Relaxed structures: CsCrSe2

One point defect at a time was put into CsCrSe2: Se vacancy; Cs vacancy. The perfect cell has 52 atoms. Its lattice was held, and the atoms relaxed.

CsCrSe2 (R-3m), spin-polarized, relaxed in r2SCAN:
{"group": "R-3m", "cell": {"a": 3.895, "c": 24.132}, "sites": [["Cr", "3b", 0, 0, 0.5], ["Cs", "3a", 0, 0, 0], ["Se", "6c", 0, 0, 0.221]]}

A neutral Se vacancy in CsCrSe2 (R-3m), 52-atom cell, spin-polarized, relaxed in r2SCAN:
{"group": "R3", "cell": {"a": 14.045, "c": 24.132}, "sites": [["Cr", "3a", 0, 0, 0.654], ["Cr", "9b", 0.0241, 0.5883, 0.3198], ["Cr", "9b", 0.0551, 0.192, 0.9904], ["Cr", "9b", 0.1042, 0.3582, 0.3209], ["Cr", "9b", 0.1783, 0.1271, 0.3205], ["Cs", "3a", 0, 0, 0.1532], ["Cs", "9b", 0.0272, 0.5896, 0.8195], ["Cs", "9b", 0.0549, 0.1785, 0.4894], ["Cs", "9b", 0.1043, 0.3618, 0.819], ["Cs", "9b", 0.1795, 0.1273, 0.8198], ["Se", "3a", 0, 0, 0.3746], ["Se", "9b", 0.025, 0.5913, 0.0417], ["Se", "9b", 0.0257, 0.5893, 0.5984], ["Se", "9b", 0.0515, 0.18, 0.7083], ["Se", "9b", 0.0518, 0.1793, 0.2659], ["Se", "9b", 0.1008, 0.3591, 0.5988], ["Se", "9b", 0.106, 0.3703, 0.0445], ["Se", "9b", 0.1753, 0.1252, 0.0384], ["Se", "9b", 0.1801, 0.1284, 0.5999]]}

A neutral Se vacancy in CsCrSe2 (R-3m), 52-atom cell, spin-polarized, relaxed in PBEsol:
{"group": "R3", "cell": {"a": 13.882, "c": 23.501}, "sites": [["Cr", "3a", 0, 0, 0.654], ["Cr", "9b", 0.0243, 0.5884, 0.3199], ["Cr", "9b", 0.0551, 0.1919, 0.9902], ["Cr", "9b", 0.104, 0.3584, 0.3209], ["Cr", "9b", 0.1785, 0.1276, 0.3205], ["Cs", "3a", 0, 0, 0.1536], ["Cs", "9b", 0.0275, 0.5899, 0.8194], ["Cs", "9b", 0.0546, 0.1787, 0.4894], ["Cs", "9b", 0.1046, 0.3619, 0.8188], ["Cs", "9b", 0.1791, 0.1269, 0.8202], ["Se", "3a", 0, 0, 0.3745], ["Se", "9b", 0.0249, 0.591, 0.0415], ["Se", "9b", 0.0253, 0.589, 0.5988], ["Se", "9b", 0.0516, 0.1794, 0.2663], ["Se", "9b", 0.0516, 0.1799, 0.708], ["Se", "9b", 0.1004, 0.3589, 0.5992], ["Se", "9b", 0.1058, 0.369, 0.0439], ["Se", "9b", 0.1746, 0.1247, 0.0378], ["Se", "9b", 0.1801, 0.1285, 0.6001]]}

A neutral Cs vacancy in CsCrSe2 (R-3m), 52-atom cell, spin-polarized, relaxed in r2SCAN:
{"group": "R-3", "cell": {"a": 14.045, "c": 24.132}, "sites": [["Cr", "3b", 0, 0, 0.5], ["Cr", "18f", 0.024, 0.5878, 0.1665], ["Cr", "18f", 0.0515, 0.1793, 0.8324], ["Cs", "18f", 0.0388, 0.5922, 0.6666], ["Cs", "18f", 0.0522, 0.1807, 0.3334], ["Se", "6c", 0, 0, 0.2223], ["Se", "18f", 0.0249, 0.59, 0.4456], ["Se", "18f", 0.0252, 0.5916, 0.8883], ["Se", "18f", 0.0507, 0.1764, 0.1137], ["Se", "18f", 0.0513, 0.1804, 0.5544]]}

A neutral Cs vacancy in CsCrSe2 (R-3m), 52-atom cell, spin-polarized, relaxed in PBEsol:
{"group": "R-3", "cell": {"a": 13.882, "c": 23.501}, "sites": [["Cr", "3b", 0, 0, 0.5], ["Cr", "18f", 0.024, 0.5876, 0.1665], ["Cr", "18f", 0.0515, 0.1795, 0.8323], ["Cs", "18f", 0.0387, 0.5922, 0.6666], ["Cs", "18f", 0.0522, 0.1806, 0.3334], ["Se", "6c", 0, 0, 0.2219], ["Se", "18f", 0.025, 0.5899, 0.446], ["Se", "18f", 0.0251, 0.5917, 0.8879], ["Se", "18f", 0.0507, 0.1764, 0.1142], ["Se", "18f", 0.0513, 0.1805, 0.5541]]}
